Pb4Cd2Se4TeS (Amm2)

Pb4Cd2Se4TeS was modelled from Pb2SnSe2Te (I4mm; itself made from PbSe by substitution) by replacing 50% of the Te by S in an ordered pattern, then replacing Sn by Cd.

Structure relaxed by PBEsol in the program VASP. Also run on that structure: r2SCAN (VASP). Relaxed separately: the machine-learned potential MACE-MPA-0.

Computing times, on virtual CPUs of a shared server
Method | k-points | One run
PBEsol (VASP) | 6×6×6 | 2.9 min on 8 CPUs
r2SCAN (VASP) | 6×6×6 | 6 min on 8 CPUs
MACE-MPA-0 | n/a | under 1 s on 1 CPU
One run is the wall time to compute the 12-atom cell from scratch, at fixed geometry with those k-points, plus any analysis of its bands, orbitals and charges, which differs between methods.

A machine-learned potential finds that this structure, once disturbed, distorts and gains at least 19 meV per atom. The density of states is a broadened average over interpolated bands, and can be 20% or more from the value at the Fermi level itself. The orbitals' densities at the program's own Fermi level add up to more than the PBEsol density of states. Two such values in three are over 10% too low, and some by half. The formation energy's elemental references include the S8 molecule.

The crystal is orthorhombic, Amm2 (No. 38), with a = 6.068 Å, b = 6.064 Å, c = 17.683 Å. Its sites are Se 2b (1/2, 0, 0.6652), 2a (0, 0, 0.1677), 2a (0, 0, 0.8186), 2b (1/2, 0, 0.3265); Cd 2a (0, 0, 0.6604), 2b (1/2, 0, 0.1743); S 2a (0, 0, 0.5113); Te 2b (1/2, 0, 0.0120); Pb 2a (0, 0, 0.0022), 2b (1/2, 0, 0.5025), 2b (1/2, 0, 0.8264), 2a (0, 0, 0.3329).

At 0 K, MACE-MPA-0 finds it unstable, with imaginary vibration at the zone centre (down to 61i cm⁻¹).

Formation energy (eV/atom): PBEsol gives −0.435, MACE-MPA-0 gives −0.474
Volume per atom (Å³): PBEsol gives 27.11, MACE-MPA-0 gives 28.83
Density of states within 0.4 eV of E_F (states/eV per atom): PBEsol gives 0.07, r2SCAN gives 0.03

It has no band gap in PBEsol.